Crystal record: CaTi2Cr2O9 (Pmmn)

The starting structure is that of BaTi4O9 (Pmmn), with the Ti on one of its sites replaced by Cr, and Ba replaced by Ca.

VASP relaxed the atoms and the lattice in PBE+U, with PBE PAW potentials (O, Ca_pv, Ti_pv, Cr_pv), a 520 eV cutoff, Gaussian smearing of 0.05 eV, U = 3.7 eV on Cr d and 6×2×4 k-points along the computed cell's own vectors. r2SCAN was run once at that geometry, with no U, from the same starting spins. Its potential for Cr has the 3p shell in the core. The spins are collinear and spin–orbit coupling is left out, so no moment has an orbital part. An atom's moment is the part within a sphere round it, so the atoms' moments needn't add up to the cell's. In a test, such moments on V to Ni lay typically 0.2 to 0.4 μB from measured ordered moments. In a test, a search of spin orders like the one below ended with antiparallel spins for three in four known antiferromagnets, and with parallel ones for seven in eight ferromagnets.

Computing times, on virtual CPUs of a shared Intel Xeon server
Method | k-points | Work | Runs | Total CPU time
PBE+U (VASP) | 6×2×4 | 1 cell of 28 atoms, relaxed | 4 | 5.6 h
r2SCAN (VASP) | 6×2×4 | 1 cell of 28 atoms, fixed geometry | 1 | 4 h
A total includes any relaxation, mostly from another method's geometry, and further runs for band edges, spin states, other properties or references, whose cells and meshes can differ.

The atoms moved far, or the cell changed much in shape, as it relaxed. So its bonds may not be those of the starting structure. The PBE+U formation energy is against the pure elements, each relaxed by the same method but with no U on Cr. It includes the fitted corrections of Wang et al. (2021) that the Materials Project uses: −0.687 eV for each O and −1.999 eV for each Cr. In a test on known compounds, such values lay typically 0.05 eV per atom from measured enthalpies, and over 0.18 in one case of ten. It doesn't show whether the crystal is stable against other compounds.

Property | Method and value
Net spin moment of the 28-atom cell | PBE+U gives 8.00 μB, r2SCAN gives 8.00 μB
Formation energy | PBE+U gives −2.822 eV/atom
Volume | PBE+U gives 12.77 Å³ per atom

In PBE+U the state given has parallel spins, and a gap at the computed k-points. Its spins started with sizes of 0.6 μB on Ti and 4 μB on Cr. The crystal was first relaxed from a start with parallel spins, and two other patterns of signs were then tried at that geometry. The first state is the one given. The nearest other had antiparallel spins that cancel, and lay within 1 meV per atom of Cr of it, above or below. So small a difference leaves the true order open. The relaxation kept the symmetry of the atoms and their starting spins. Any distortions of under 0.02 Å were then averaged out.

The crystal is orthorhombic (Pmmn). Its 28-atom cell in POSCAR format:
CaTi2Cr2O9
1.0
3.7434 0 0
0 14.3296 0
0 0 6.6671
O Ca Ti Cr
18 2 4 4
Direct
0.5 0.5 0.693
0 0 0.307
0.5 0.3352 0.4255
0 0.1648 0.5745
0.5 0.6648 0.4255
0 0.8352 0.5745
0.5 0.4026 0.0519
0 0.0974 0.9481
0.5 0.5974 0.0519
0 0.9026 0.9481
0 0.2581 0.1394
0.5 0.2419 0.8606
0 0.7419 0.1394
0.5 0.7581 0.8606
0 0.3518 0.7512
0.5 0.1482 0.2488
0 0.6482 0.7512
0.5 0.8518 0.2488
0 0.5 0.9695
0.5 0 0.0305
0.5 0.3684 0.6765
0 0.1316 0.3235
0.5 0.6316 0.6765
0 0.8684 0.3235
0.5 0.292 0.1568
0 0.208 0.8432
0.5 0.708 0.1568
0 0.792 0.8432

Spin moments in μB, in the same order of atoms:
PBE+U: 0.00 0.00 0.00 0.00 0.00 0.00 −0.10 −0.10 −0.10 −0.10 −0.06 −0.06 −0.06 −0.06 −0.01 −0.01 −0.01 −0.01 −0.02 −0.02 0.04 0.04 0.04 0.04 2.09 2.09 2.09 2.09
r2SCAN: 0.00 0.00 0.01 0.01 0.01 0.01 −0.09 −0.09 −0.09 −0.09 −0.04 −0.04 −0.04 −0.04 −0.01 −0.01 −0.01 −0.01 −0.01 −0.01 0.05 0.05 0.05 0.05 2.02 2.02 2.02 2.02